Na2Nb2O3Se3 (R3)

This crystal was built from Na2Ta2O3S3 (R3; itself made from LiNbO3 by substitution) by replacing Ta by Nb, then replacing S by Se.

We optimised the atoms and lattice with plane-wave PBE, keeping the symmetry. We then ran r2SCAN+D3(BJ) on the result. For comparison we relaxed it with the machine-learned potential MACE-MPA-0.

Computing times, on virtual CPUs of a shared Intel Xeon (Granite Rapids) server
Method | k-points | One run
PBE | 7×7×7 | 3.1 min on 1 CPU
r2SCAN+D3(BJ) | 7×7×7 | 4.6 min on 1 CPU
MACE-MPA-0 | n/a | under 1 s on 1 CPU
One run is the wall time to compute the 10-atom cell from scratch, at fixed geometry with those k-points, plus any analysis of its bands, orbitals and charges, which differs between methods.

A machine-learned potential finds that this structure, once disturbed, distorts and gains at least 107 meV per atom. In PBE, the conduction edge lies off the points of symmetry and was only roughly located, which at times puts the electron mass 10% or more off. In PBE, the valence edge lies off the points of symmetry and was only roughly located, which at times puts the hole mass 10% or more off.

The crystal is trigonal (R3). Its primitive cell in extended XYZ format, in Å:
10
Lattice="3.0927 1.7856 5.6164 -3.0927 1.7856 5.6164 0 -3.5712 5.6164" pbc="T T T"
O 0.338 -1.722 7.304
O 1.323 1.154 7.304
O -1.661 0.568 7.304
Na 0 0 12.809
Na 0 0 3.236
Se -1.057 -1.473 10.209
Se -0.747 1.652 10.209
Se 1.804 -0.178 10.209
Nb 0 0 0.22
Nb 0 0 7.965

Property | Method and value
Band gap (eV) | PBE gives 0.64, r2SCAN+D3(BJ) gives 0.83
Formation energy (eV/atom) | PBE gives −1.416, MACE-MPA-0 gives −1.503
Volume per atom (Å³) | PBE gives 18.61, MACE-MPA-0 gives 18.80
Harmonic-mean electron mass (m_e) | PBE gives 0.978, r2SCAN+D3(BJ) gives 0.991
Harmonic-mean hole mass (m_e) | PBE gives 0.63, r2SCAN+D3(BJ) gives 0.66

In PBE the gap is indirect; the valence edge is mainly Se p; the conduction edge is mainly Nb d.

At 0 K, MACE-MPA-0 finds it unstable, with imaginary vibration at the zone centre (down to 68i cm⁻¹).